Magnetic moments of CrV2C2 (P4/mbm)

The starting structure is that of Ta2CrB2 (P4/mbm), with Ta replaced by V, and B replaced by C.

VASP relaxed the atoms and the lattice in PBE, with PBE PAW potentials (C, V_pv, Cr_pv), a 520 eV cutoff, Gaussian smearing of 0.1 eV and 5×5×9 k-points along the computed cell's own vectors. The spins are collinear and spin–orbit coupling is left out, so no moment has an orbital part. An atom's moment is the part within a sphere round it, so the atoms' moments needn't add up to the cell's.

Computing times, on virtual CPUs of a shared Intel Xeon server
Method | k-points | Work | Runs | Total CPU time
PBE (VASP) | 5×5×9 | 1 cell of 10 atoms, relaxed | 12 | 2.6 h
A total includes any relaxation, mostly from another method's geometry, and further runs for band edges, spin states, other properties or references, whose cells and meshes can differ.

The PBE formation energy is against the pure elements, each relaxed by the same method, and has no fitted corrections. In a test on known compounds, such values lay typically 0.05 eV per atom from measured enthalpies, and over 0.18 in one case of ten. It doesn't show whether the crystal is stable against other compounds.

The crystal is tetragonal (P4/mbm). Its 10-atom cell in extended XYZ format, in Å:
10
Lattice="5.5662 0 0 0 5.5662 0 0 0 2.9252" pbc="T T T"
C 0.841 3.625 0
C 4.725 1.942 0
C 3.625 4.725 0
C 1.942 0.841 0
V 3.65 0.867 1.463
V 1.916 4.699 1.463
V 0.867 1.916 1.463
V 4.699 3.65 1.463
Cr 2.783 2.783 0
Cr 0 0 0

Spin moments in μB, in the same order of atoms:
PBE: 0.00 0.00 0.00 0.00 0.00 0.00 0.00 0.00 0.00 0.00

Net spin moment of the 10-atom cell: PBE gives 0.00 μB
Formation energy: PBE gives −0.264 eV/atom
Volume: PBE gives 9.06 Å³ per atom

In PBE the state given has no atom with a moment of 0.1 μB or more, and no gap or one of under 0.1 eV. Its spins started with sizes of 2.5 μB on V and 3 μB on Cr. The crystal was first relaxed from a start with parallel spins, and two other patterns of signs were then tried at that geometry. Both ended with much the same moments as the first. An order that wasn't tried may lie lower. The relaxation kept the symmetry of the atoms and their starting spins. Any distortions of under 0.02 Å were then averaged out.